Relaxed structures: TiVP4O14

Biaxial strain was applied to TiVP4O14 in the (001) plane. Positive strain is tensile. Indices refer to the conventional cell of the ordered crystal (P1). The atoms and the rest of the lattice relaxed, so that the only stress is the imposed one.

TiVP4O14 (P1), -2% biaxial strain in the (001) plane, spin-polarized, relaxed in PBE:
20
Lattice="-1.2349 4.6302 0.003 -0.0392 0.0428 8.3015 6.8174 0 0.0005" pbc="T T T"
Ti 0.871 3.637 0.005
O -0.026 2.094 0.834
O 2.415 3.278 1.173
O 1.234 0.009 1.423
P 0.387 1.152 1.975
P 2.57 2.902 2.646
O 6.052 0.64 2.826
O 3.855 2.068 2.84
O 1.314 1.97 3.022
O 2.492 4.067 3.617
V 4.687 1.027 4.159
O 5.596 2.597 4.945
O 3.143 1.337 5.302
O 5.56 0.06 5.521
P 5.15 3.518 6.08
P 2.963 1.776 6.754
O 1.682 2.586 6.935
O -0.544 4.029 6.977
O 4.216 2.725 7.124
O 3.056 0.621 7.747

TiVP4O14 (P1), -1% biaxial strain in the (001) plane, spin-polarized, relaxed in PBE:
20
Lattice="-1.2475 4.6775 0.0021 -0.0397 0.0414 8.2155 6.887 0 0.0003" pbc="T T T"
Ti 0.88 3.683 0.002
O 0.015 2.115 0.812
O 2.43 3.32 1.157
O -0.013 4.679 1.426
P 0.408 1.169 1.958
P 2.607 2.911 2.62
O 6.124 0.683 2.798
O 3.876 2.043 2.781
O 1.341 1.991 3
O 2.572 4.072 3.598
V 4.734 1.03 4.115
O 5.606 2.625 4.874
O 3.184 1.339 5.244
O 5.628 0.07 5.484
P 5.183 3.549 6.018
P 2.984 1.812 6.684
O 1.719 2.654 6.832
O -0.558 4.031 6.904
O 4.247 2.749 7.059
O 3.035 0.659 7.684

TiVP4O14 (P1), +1% biaxial strain in the (001) plane, spin-polarized, relaxed in PBE:
20
Lattice="-1.2727 4.772 -0.011 -0.0384 0.0204 8.0445 7.0261 0 0.0022" pbc="T T T"
O 0.085 2.175 0.781
O 2.457 3.406 1.121
O 1.242 0.011 1.414
P 0.451 1.216 1.929
O 3.924 1.999 2.649
P 2.693 2.927 2.557
O 6.279 0.777 2.757
O 1.4 2.043 2.958
O 2.75 4.088 3.542
V 4.827 1.02 4.029
O 5.616 2.662 4.726
O 3.261 1.343 5.11
O 5.759 0.065 5.426
P 5.246 3.591 5.894
P 3.028 1.853 6.54
O 1.784 2.738 6.638
O -0.585 4.003 6.75
O 4.305 2.773 6.924
O 3.012 0.69 7.529
Ti 0.857 3.789 8.033

TiVP4O14 (P1), +2% biaxial strain in the (001) plane, spin-polarized, relaxed in PBE:
20
Lattice="-1.2853 4.8193 -0.0367 -0.0309 -0.0198 7.9968 7.0957 0 0.0092" pbc="T T T"
O 0.109 2.211 0.785
O 2.474 3.451 1.081
O 1.255 0.032 1.413
P 0.486 1.249 1.929
P 2.752 2.947 2.501
O 3.978 2.027 2.575
O 6.401 0.833 2.8
O 1.454 2.088 2.937
O 2.84 4.146 3.463
V 4.878 1.002 3.99
O 5.629 2.61 4.712
O 3.299 1.356 5.045
O 5.808 -0.004 5.443
P 5.265 3.571 5.872
P 3.045 1.826 6.488
O 1.804 2.72 6.578
O -0.61 3.94 6.711
O 4.327 2.73 6.894
O 2.999 0.643 7.451
Ti 0.861 3.78 7.958

TiVP4O14 (P1), +2% biaxial strain in the (001) plane, other dimensions held, spin-polarized, relaxed in PBE:
20
Lattice="-1.2853 4.8192 0 -0.0413 0.0388 8.1299 7.0957 0 0" pbc="T T T"
O 0.098 2.238 0.836
O 2.468 3.474 1.128
O 1.241 0.058 1.416
P 0.482 1.264 1.972
P 2.738 2.998 2.56
O 3.991 2.116 2.67
O 6.404 0.86 2.854
O 1.46 2.101 2.981
O 2.793 4.218 3.507
V 4.868 1.043 4.058
O 5.648 2.597 4.843
O 3.291 1.415 5.15
O 4.508 4.796 5.484
P 5.269 3.581 5.987
P 3.038 1.865 6.6
O 1.805 2.764 6.738
O -0.617 3.973 6.841
O 4.334 2.746 7.015
O 2.99 0.672 7.554
Ti 0.846 3.835 8.119
